Computed properties of Rb2SrSe2O8 (R-3m)

The starting structure is a calculated one from the Materials Cloud three-dimensional crystals database, as copied in the data set Massive Atomic Diversity.

Method
Our DFT code relaxed the cell in HSE06, with our DFT code's soft PAW datasets, plane waves to 420 eV, Gaussian smearing of 0.02 eV. A copy was also relaxed with r2SCAN (our DFT code), the hybrid r2SCAN0+SOC (our DFT code) and the machine-learned potential MACE-MPA-0.

Computing times, on virtual CPUs of a shared AMD EPYC server
Method | k-points | One run
HSE06 (our DFT code) | 6×6×6 | 36 s on 8 CPUs
r2SCAN (our DFT code) | 6×6×6 | 60 s on 1 CPU
MS1 (VASP) | 6×6×6 | not given
SCAN (GPAW) | 6×6×6 | not given
r2SCAN0+SOC (our DFT code) | 3×3×3 | 2.3 min on 4 CPUs
MACE-MPA-0 | n/a | under 1 s on 1 CPU
One run is the wall time to compute the 13-atom cell from scratch, at fixed geometry with those k-points, plus any analysis of its bands, orbitals and charges, which differs between methods. Semilocal runs correct the energies, forces and stresses of r2SCAN0+SOC (our DFT code) for a coarse k-mesh, and a single run's time leaves them out.

r2SCAN0 is a global hybrid on r2SCAN. r2SCAN0 typically makes a semiconductor's gap 0.7 eV too wide.

Structure
The crystal is trigonal, R-3m (No. 166, hexagonal axes), with a = 5.816 Å, c = 22.112 Å. Its sites are O 6c (0, 0, 0.3229), 18h (0.1793, 0.3585, 0.0876); Se 6c (0, 0, 0.3965); Rb 6c (0, 0, 0.1991); Sr 3a (0, 0, 0). Sr has 6 O at 2.65 Å; Se has 4 O at 1.63 to 1.64 Å.

Stability
At 0 K, HSE06 finds it unstable, with imaginary vibration at the zone centre (down to 49i cm⁻¹).

Properties
Property | Method and value
Band gap (eV) | HSE06 gives 6.14, r2SCAN gives 4.79, r2SCAN0+SOC gives 7.56
Formation energy (eV/atom) | HSE06 gives −1.575, r2SCAN gives −1.698, MACE-MPA-0 gives −1.685
Volume per atom (Å³) | HSE06 gives 16.61, r2SCAN gives 16.19, r2SCAN0+SOC gives 15.96, MACE-MPA-0 gives 17.26
Bulk modulus (GPa) | MACE-MPA-0 gives 31
Harmonic-mean electron mass (m_e) | r2SCAN gives 0.515
Shear modulus (GPa) | MACE-MPA-0 gives 10
Debye temperature from elasticity (K) | MACE-MPA-0 gives 201

In HSE06 the gap is direct. PBEsol in our DFT code disagrees on the Debye temperature from elasticity, giving 263 K.